Relaxed structures: Pd12Ag3Ge

One point defect at a time was put into Pd12Ag3Ge: Ge-on-Pd antisite (site 1 of 5); Ge-on-Ag antisite (site 2 of 2). The perfect cell has 32 atoms. Its lattice was held, and the atoms relaxed.

A neutral Ge-on-Pd antisite (site 1 of 5) in Pd12Ag3Ge (P4/mmm), 32-atom cell, relaxed in r2SCAN:
{"group": "I4/mmm", "cell": {"a": 5.66, "c": 30.514}, "sites": [["Ag", "4c", 0, 0.5, 0], ["Ag", "8g", 0, 0.5, 0.126], ["Ge", "2a", 0, 0, 0], ["Ge", "4d", 0, 0.5, 0.25], ["Pd", "2b", 0, 0, 0.5], ["Pd", "4e", 0, 0, 0.1269], ["Pd", "4e", 0, 0, 0.2497], ["Pd", "4e", 0, 0, 0.3746], ["Pd", "16m", 0.2458, 0.2458, 0.0617], ["Pd", "16m", 0.2493, 0.2493, 0.3089]]}

A neutral Ge-on-Pd antisite (site 1 of 5) in Pd12Ag3Ge (P4/mmm), 32-atom cell, relaxed in PBEsol:
{"group": "I4/mmm", "cell": {"a": 5.586, "c": 30.497}, "sites": [["Ag", "4c", 0, 0.5, 0], ["Ag", "8g", 0, 0.5, 0.1258], ["Ge", "2a", 0, 0, 0], ["Ge", "4d", 0, 0.5, 0.25], ["Pd", "2b", 0, 0, 0.5], ["Pd", "4e", 0, 0, 0.1266], ["Pd", "4e", 0, 0, 0.2498], ["Pd", "4e", 0, 0, 0.3745], ["Pd", "16m", 0.2467, 0.2467, 0.0619], ["Pd", "16m", 0.2495, 0.2495, 0.3094]]}

A neutral Ge-on-Ag antisite (site 2 of 2) in Pd12Ag3Ge (P4/mmm), 32-atom cell, relaxed in r2SCAN:
32
Lattice="-4.0021 4.0021 0 -4.0021 -4.0021 0 4.0021 0 15.2572" pbc="T T T"
Pd -4.031 0.009 0.015
Pd -0.029 0.001 0.015
Ag -2.055 2.006 0.047
Pd -4.017 -1.996 1.887
Pd -6.016 0.046 1.963
Pd -2.014 -0.036 1.963
Pd -4.108 2.006 2.024
Ge -2.176 -1.996 3.643
Ag -2.055 2.006 3.747
Pd -3.95 -0.132 3.922
Pd 0.052 0.142 3.922
Pd -0.575 -1.996 5.496
Pd -5.975 -0.466 5.886
Pd -1.973 0.476 5.886
Pd -3.448 -1.996 5.961
Pd -0.027 -0.193 7.57
Pd -4.029 0.203 7.57
Ge -1.852 -1.996 7.82
Ge -2.047 2.006 7.82
Pd 0.01 2.006 9.284
Pd -2.011 0.009 9.442
Pd 1.991 0.001 9.442
Pd 0.01 -1.996 9.584
Ag -2.047 -1.996 11.412
Pd -4.012 -0.013 11.419
Pd -0.01 0.023 11.419
Ag -1.972 2.006 11.425
Pd -0.032 -1.996 13.337
Pd -2.021 -0.004 13.345
Pd 1.981 0.014 13.345
Pd -0.011 2.006 13.358
Ag 1.982 -1.996 15.239

A neutral Ge-on-Ag antisite (site 2 of 2) in Pd12Ag3Ge (P4/mmm), 32-atom cell, relaxed in PBEsol:
32
Lattice="-3.9501 3.9501 0 -3.9501 -3.9501 0 3.9501 0 15.2483" pbc="T T T"
Pd -3.971 0.007 0.013
Pd -0.021 0.003 0.013
Ag -2.008 1.98 0.038
Pd -3.952 -1.97 1.91
Pd -5.937 0.043 1.955
Pd -1.987 -0.033 1.955
Pd -4.021 1.98 1.979
Ge -2.075 -1.97 3.664
Ag -2.011 1.98 3.751
Pd -3.93 -0.069 3.899
Pd 0.02 0.078 3.899
Pd -0.524 -1.97 5.601
Pd -3.444 -1.97 5.849
Pd -5.92 -0.434 5.865
Pd -1.97 0.444 5.865
Pd -0.024 -0.102 7.581
Pd -3.974 0.112 7.581
Ge -1.896 -1.97 7.789
Ge -2.002 1.98 7.8
Pd -0.006 1.98 9.374
Pd 0.003 -1.97 9.53
Pd -1.989 0.002 9.454
Pd 1.961 0.008 9.454
Ag -2.005 -1.97 11.414
Pd -3.962 -0.004 11.414
Pd -0.012 0.014 11.414
Ag -1.967 1.98 11.421
Pd -0.025 -1.97 13.336
Pd -1.992 -0.001 13.338
Pd 1.958 0.011 13.338
Pd -0.01 1.98 13.346
Ag 1.959 -1.97 15.234
